Relaxed structures: AsP3

In AsP3, one As atom in 16 was replaced by Si or Se. All runs used one cell of 64 atoms, in which the atoms and the lattice relaxed.

AsP3 (R3m), relaxed in rVV10:
{"group": "R3m", "cell": {"a": 3.453, "c": 25.566}, "sites": [["As", "3a", 0, 0, 0.0087], ["P", "3a", 0, 0, 0.4588], ["P", "3a", 0, 0, 0.6236], ["P", "3a", 0, 0, 0.8388]]}

Si substituting for As in AsP3 (R3m), 1 in 16, relaxed in rVV10:
{"group": "R3m", "cell": {"a": 13.83, "c": 25.164}, "sites": [["As", "9b", 0.0005, 0.5002, 0.9919], ["As", "9b", 0.0826, 0.1651, 0.6578], ["As", "9b", 0.1652, 0.0826, 0.3259], ["As", "18c", 0.0805, 0.4136, 0.6544], ["P", "3a", 0, 0, 0.1593], ["P", "3a", 0, 0, 0.3794], ["P", "3a", 0, 0, 0.5398], ["P", "9b", 0.08, 0.16, 0.0336], ["P", "9b", 0.0821, 0.1643, 0.8346], ["P", "9b", 0.083, 0.1659, 0.2076], ["P", "9b", 0.1658, 0.0829, 0.8822], ["P", "9b", 0.1668, 0.0834, 0.7109], ["P", "9b", 0.167, 0.0835, 0.4928], ["P", "9b", 0.1674, 0.3348, 0.4969], ["P", "9b", 0.1676, 0.3351, 0.7076], ["P", "9b", 0.1682, 0.3364, 0.8772], ["P", "18c", 0.0824, 0.4149, 0.0437], ["P", "18c", 0.0832, 0.4158, 0.8278], ["P", "18c", 0.0851, 0.4175, 0.2083], ["Si", "3a", 0, 0, 0.9811]]}

Se substituting for As in AsP3 (R3m), 1 in 16, relaxed in rVV10:
{"group": "R3m", "cell": {"a": 13.782, "c": 25.954}, "sites": [["As", "9b", 0.0833, 0.1666, 0.6582], ["As", "9b", 0.1668, 0.0834, 0.3249], ["As", "9b", 0.1668, 0.3336, 0.3248], ["As", "18c", 0.0835, 0.4167, 0.6587], ["P", "3a", 0, 0, 0.1614], ["P", "3a", 0, 0, 0.376], ["P", "3a", 0, 0, 0.541], ["P", "9b", 0.0005, 0.5003, 0.3765], ["P", "9b", 0.0006, 0.5003, 0.5398], ["P", "9b", 0.0833, 0.1666, 0.8266], ["P", "9b", 0.0835, 0.1669, 0.2073], ["P", "9b", 0.0861, 0.1721, 0.0454], ["P", "9b", 0.1652, 0.0826, 0.8731], ["P", "9b", 0.1667, 0.0833, 0.7094], ["P", "9b", 0.1667, 0.3334, 0.4944], ["P", "9b", 0.1667, 0.0834, 0.4949], ["P", "18c", 0.0002, 0.2506, 0.5406], ["P", "18c", 0.0005, 0.2501, 0.161], ["P", "18c", 0.0839, 0.4172, 0.0431], ["Se", "3a", 0, 0, 0.9968]]}
